Relaxed structures: Co2CdGe2

In Co2CdGe2, a fraction x of the Cd atoms was replaced by In. Every composition used one cell of 10 atoms with 2 of these sites, and the atoms and the lattice relaxed.

Co2CdGe2 (C2/m), relaxed in r2SCAN (our DFT code):
{"group": "C2/m", "cell": {"a": 7.417, "b": 4.286, "c": 4.663, "beta": 90.02}, "sites": [["Cd", "2a", 0, 0, 0], ["Co", "4i", 0.1664, 0.5, 0.8402], ["Ge", "4i", 0.1667, 0.5, 0.3441]]}

Co2CdGe2 (C2/m), relaxed in PBEsol (our DFT code):
{"group": "C2/m", "cell": {"a": 7.379, "b": 4.264, "c": 4.656, "beta": 90.02}, "sites": [["Cd", "2a", 0, 0, 0], ["Co", "4i", 0.1664, 0.5, 0.8417], ["Ge", "4i", 0.1667, 0.5, 0.345]]}

Co2CdGe2 (C2/m), relaxed in SG4 (VASP):
{"group": "C2/m", "cell": {"a": 7.384, "b": 4.267, "c": 4.659, "beta": 90.02}, "sites": [["Cd", "2a", 0, 0, 0], ["Co", "4i", 0.1664, 0.5, 0.8414], ["Ge", "4i", 0.1667, 0.5, 0.3452]]}

Co2CdGe2 (C2/m), relaxed in HISS (our DFT code):
{"group": "C2/m", "cell": {"a": 7.266, "b": 4.194, "c": 4.683, "beta": 90.13}, "sites": [["Cd", "2a", 0, 0, 0], ["Co", "4i", 0.1664, 0.5, 0.82], ["Ge", "4i", 0.167, 0.5, 0.3319]]}

Co2CdGe2 (C2/m), relaxed in HSE06 (our DFT code):
{"group": "C2/m", "cell": {"a": 7.321, "b": 4.228, "c": 4.7, "beta": 90.11}, "sites": [["Cd", "2a", 0, 0, 0], ["Co", "4i", 0.1663, 0.5, 0.8242], ["Ge", "4i", 0.1669, 0.5, 0.3348]]}

Co2CdGe2 (C2/m), relaxed in LDA (CP2K):
{"group": "C2/m", "cell": {"a": 7.351, "b": 4.249, "c": 4.603, "beta": 90.04}, "sites": [["Cd", "2a", 0, 0, 0], ["Co", "4i", 0.1663, 0.5, 0.8431], ["Ge", "4i", 0.1667, 0.5, 0.3458]]}

Co4CdInGe4 (C2/m), unstable to distortion according to a learned potential, relaxed in PBEsol (our DFT code):
{"group": "C2/m", "cell": {"a": 11.887, "b": 4.283, "c": 7.437, "beta": 128.62}, "sites": [["Cd", "2d", 0, 0.5, 0.5], ["Co", "4i", 0.0759, 0, 0.4064], ["Co", "4i", 0.0763, 0.5, 0.9115], ["Ge", "4i", 0.1744, 0.5, 0.3476], ["Ge", "4i", 0.1752, 0, 0.8356], ["In", "2a", 0, 0, 0]]}

Co4CdInGe4 (C2/m), unstable to distortion according to a learned potential, relaxed in SG4 (VASP):
{"group": "C2/m", "cell": {"a": 11.893, "b": 4.282, "c": 7.429, "beta": 128.59}, "sites": [["Cd", "2d", 0, 0.5, 0.5], ["Co", "4i", 0.0762, 0, 0.4061], ["Co", "4i", 0.0767, 0.5, 0.9125], ["Ge", "4i", 0.1745, 0.5, 0.3472], ["Ge", "4i", 0.1752, 0, 0.8359], ["In", "2a", 0, 0, 0]]}

Co4CdInGe4 (C2/m), unstable to distortion according to a learned potential, relaxed in HISS (our DFT code):
{"group": "C2/m", "cell": {"a": 11.789, "b": 4.261, "c": 7.402, "beta": 128.82}, "sites": [["Cd", "2d", 0, 0.5, 0.5], ["Co", "4i", 0.0783, 0, 0.4065], ["Co", "4i", 0.0793, 0.5, 0.9167], ["Ge", "4i", 0.1719, 0.5, 0.344], ["Ge", "4i", 0.1725, 0, 0.834], ["In", "2a", 0, 0, 0]]}

Co4CdInGe4 (C2/m), unstable to distortion according to a learned potential, relaxed in HSE06 (our DFT code):
{"group": "C2/m", "cell": {"a": 11.861, "b": 4.3, "c": 7.473, "beta": 128.93}, "sites": [["Cd", "2d", 0, 0.5, 0.5], ["Co", "4i", 0.0765, 0, 0.4054], ["Co", "4i", 0.0771, 0.5, 0.9136], ["Ge", "4i", 0.1733, 0.5, 0.346], ["Ge", "4i", 0.174, 0, 0.8349], ["In", "2a", 0, 0, 0]]}

Co4CdInGe4 (C2/m), unstable to distortion according to a learned potential, relaxed in LDA (CP2K):
{"group": "C2/m", "cell": {"a": 11.787, "b": 4.259, "c": 7.396, "beta": 128.77}, "sites": [["Cd", "2d", 0, 0.5, 0.5], ["Co", "4i", 0.0756, 0, 0.4049], ["Co", "4i", 0.0762, 0.5, 0.9124], ["Ge", "4i", 0.1746, 0.5, 0.347], ["Ge", "4i", 0.1752, 0, 0.8364], ["In", "2a", 0, 0, 0]]}

Co2InGe2 (C2/m), relaxed in r2SCAN (our DFT code):
{"group": "C2/m", "cell": {"a": 7.497, "b": 4.329, "c": 4.641, "beta": 90.01}, "sites": [["Co", "4i", 0.1666, 0.5, 0.8508], ["Ge", "4i", 0.1667, 0.5, 0.3525], ["In", "2a", 0, 0, 0]]}

Co2InGe2 (C2/m), relaxed in PBEsol (our DFT code):
{"group": "C2/m", "cell": {"a": 7.456, "b": 4.308, "c": 4.64, "beta": 90.06}, "sites": [["Co", "4i", 0.1664, 0.5, 0.8514], ["Ge", "4i", 0.1667, 0.5, 0.3531], ["In", "2a", 0, 0, 0]]}

Co2InGe2 (C2/m), relaxed in HISS (our DFT code):
{"group": "C2/m", "cell": {"a": 7.42, "b": 4.293, "c": 4.574, "beta": 90.11}, "sites": [["Co", "4i", 0.1664, 0.5, 0.8503], ["Ge", "4i", 0.1668, 0.5, 0.3504], ["In", "2a", 0, 0, 0]]}

Co2InGe2 (C2/m), relaxed in HSE06 (our DFT code):
{"group": "C2/m", "cell": {"a": 7.482, "b": 4.327, "c": 4.604, "beta": 90.09}, "sites": [["Co", "4i", 0.1664, 0.5, 0.8521], ["Ge", "4i", 0.1668, 0.5, 0.3521], ["In", "2a", 0, 0, 0]]}
